Relaxed structures: TiZn

In TiZn, one Ti atom in 16 was replaced by Mn, Hf or Ta. All runs used one cell of 32 atoms, in which the atoms and the lattice relaxed.

TiZn (P4/mmm), relaxed in HSE06:
{"group": "P4/mmm", "cell": {"a": 2.872, "c": 3.739}, "sites": [["Ti", "1a", 0, 0, 0], ["Zn", "1d", 0.5, 0.5, 0.5]]}

Mn substituting for Ti in TiZn (P4/mmm), 1 in 16, spin-polarized, relaxed in r2SCAN:
{"group": "I4/mmm", "cell": {"a": 7.964, "c": 15.439}, "sites": [["Mn", "2a", 0, 0, 0], ["Ti", "2b", 0, 0, 0.5], ["Ti", "4c", 0, 0.5, 0], ["Ti", "4d", 0, 0.5, 0.25], ["Ti", "4e", 0, 0, 0.2519], ["Ti", "8f", 0.25, 0.25, 0.25], ["Ti", "8h", 0.2491, 0.2491, 0.5], ["Zn", "16n", 0, 0.2469, 0.1245], ["Zn", "16n", 0, 0.2513, 0.3753]]}

Mn substituting for Ti in TiZn (P4/mmm), 1 in 16, spin-polarized, relaxed in PBEsol:
{"group": "I4/mmm", "cell": {"a": 7.801, "c": 15.37}, "sites": [["Mn", "2a", 0, 0, 0], ["Ti", "2b", 0, 0, 0.5], ["Ti", "4c", 0, 0.5, 0], ["Ti", "4d", 0, 0.5, 0.25], ["Ti", "4e", 0, 0, 0.2517], ["Ti", "8f", 0.25, 0.25, 0.25], ["Ti", "8h", 0.2413, 0.2413, 0], ["Zn", "16n", 0, 0.2448, 0.1247], ["Zn", "16n", 0, 0.2503, 0.3764]]}

Hf substituting for Ti in TiZn (P4/mmm), 1 in 16, relaxed in r2SCAN:
{"group": "I4/mmm", "cell": {"a": 8.124, "c": 14.904}, "sites": [["Hf", "2a", 0, 0, 0], ["Ti", "2b", 0, 0, 0.5], ["Ti", "4c", 0, 0.5, 0], ["Ti", "4d", 0, 0.5, 0.25], ["Ti", "4e", 0, 0, 0.2495], ["Ti", "8f", 0.25, 0.25, 0.25], ["Ti", "8h", 0.2464, 0.2464, 0.5], ["Zn", "16n", 0, 0.2499, 0.3743], ["Zn", "16n", 0, 0.2548, 0.1261]]}

Hf substituting for Ti in TiZn (P4/mmm), 1 in 16, relaxed in PBEsol:
{"group": "I4/mmm", "cell": {"a": 7.983, "c": 15.072}, "sites": [["Hf", "2a", 0, 0, 0], ["Ti", "2b", 0, 0, 0.5], ["Ti", "4c", 0, 0.5, 0], ["Ti", "4d", 0, 0.5, 0.25], ["Ti", "4e", 0, 0, 0.2496], ["Ti", "8f", 0.25, 0.25, 0.25], ["Ti", "8h", 0.2465, 0.2465, 0.5], ["Zn", "16n", 0, 0.2498, 0.3744], ["Zn", "16n", 0, 0.2547, 0.1261]]}

Ta substituting for Ti in TiZn (P4/mmm), 1 in 16, relaxed in r2SCAN:
{"group": "I4/mmm", "cell": {"a": 8.029, "c": 15.107}, "sites": [["Ta", "2a", 0, 0, 0], ["Ti", "2b", 0, 0, 0.5], ["Ti", "4c", 0, 0.5, 0], ["Ti", "4d", 0, 0.5, 0.25], ["Ti", "4e", 0, 0, 0.2484], ["Ti", "8f", 0.25, 0.25, 0.25], ["Ti", "8h", 0.2485, 0.2485, 0], ["Zn", "16n", 0, 0.2494, 0.375], ["Zn", "16n", 0, 0.2522, 0.1257]]}

Ta substituting for Ti in TiZn (P4/mmm), 1 in 16, relaxed in PBEsol:
{"group": "I4/mmm", "cell": {"a": 7.926, "c": 15.146}, "sites": [["Ta", "2a", 0, 0, 0], ["Ti", "2b", 0, 0, 0.5], ["Ti", "4c", 0, 0.5, 0], ["Ti", "4d", 0, 0.5, 0.25], ["Ti", "4e", 0, 0, 0.2487], ["Ti", "8f", 0.25, 0.25, 0.25], ["Ti", "8h", 0.2488, 0.2488, 0], ["Zn", "16n", 0, 0.2494, 0.375], ["Zn", "16n", 0, 0.2521, 0.1256]]}

Ta substituting for Ti in TiZn (P4/mmm), 1 in 16, relaxed in HSE06:
{"group": "I4/mmm", "cell": {"a": 8.065, "c": 15.198}, "sites": [["Ta", "2a", 0, 0, 0], ["Ti", "2b", 0, 0, 0.5], ["Ti", "4c", 0, 0.5, 0], ["Ti", "4d", 0, 0.5, 0.25], ["Ti", "4e", 0, 0, 0.2468], ["Ti", "8f", 0.25, 0.25, 0.25], ["Ti", "8h", 0.2483, 0.2483, 0], ["Zn", "16n", 0, 0.2489, 0.3748], ["Zn", "16n", 0, 0.2525, 0.1257]]}
